LaScAl2O6 (R3)

LaScAl2O6 was derived from ScAlO3 (R3c; itself made from Al2O3 by substitution) by replacing 50% of the Sc by Ga in an ordered pattern, then replacing Ga by La.

Method
We optimised the atoms and lattice with plane-wave PBEsol in VASP, keeping the symmetry. We then ran G0W0@PBE (VASP) on the result. For comparison we relaxed it with the machine-learned potential MACE-MPA-0+D3(BJ).

Computing times, on virtual CPUs of a shared server
Method | k-points | One run
PBEsol (VASP) | 6×6×6 | 1.7 min on 1 CPU
G0W0@PBE (VASP) | 3×3×3 | 9 min on 16 CPUs
MACE-MPA-0+D3(BJ) | n/a | under 1 s on 1 CPU
One run is the wall time to compute the 10-atom cell from scratch, at fixed geometry with those k-points, plus any analysis of its bands, orbitals and charges, which differs between methods.

The G0W0@PBE gap is rough, as its k-mesh is coarse.

Structure
data_LaScAl2O6
_symmetry_space_group_name_H-M 'R3'
_symmetry_Int_Tables_number 146
_cell_length_a 5.232
_cell_length_b 5.232
_cell_length_c 13.117
_cell_angle_alpha 90
_cell_angle_beta 90
_cell_angle_gamma 120
loop_
_atom_site_label
_atom_site_fract_x
_atom_site_fract_y
_atom_site_fract_z
O1 0.0005 0.6018 0.0969
O2 0.3201 0.1066 0.2573
Al1 0 0 0.848
Al2 0 0 0.3524
La1 0 0 0.6036
Sc1 0 0 0.1335

La has 3 O at 2.34 Å; Sc has 6 O at 2.14 to 2.19 Å; Al has 6 O at 1.88 to 1.95 Å.

Properties
Band gap (eV): PBEsol gives 4.44, G0W0@PBE gives 7.08
Formation energy (eV/atom): PBEsol gives −3.360, MACE-MPA-0+D3(BJ) gives −3.487
Volume per atom (Å³): PBEsol gives 10.36, MACE-MPA-0+D3(BJ) gives 10.47
Bulk modulus (GPa): MACE-MPA-0+D3(BJ) gives 185

In PBEsol the gap is indirect; the valence edge is mainly O p; the conduction edge is mainly Sc d.

Stability
At 0 K, MACE-MPA-0+D3(BJ) finds no imaginary vibration in a supercell of 80 atoms.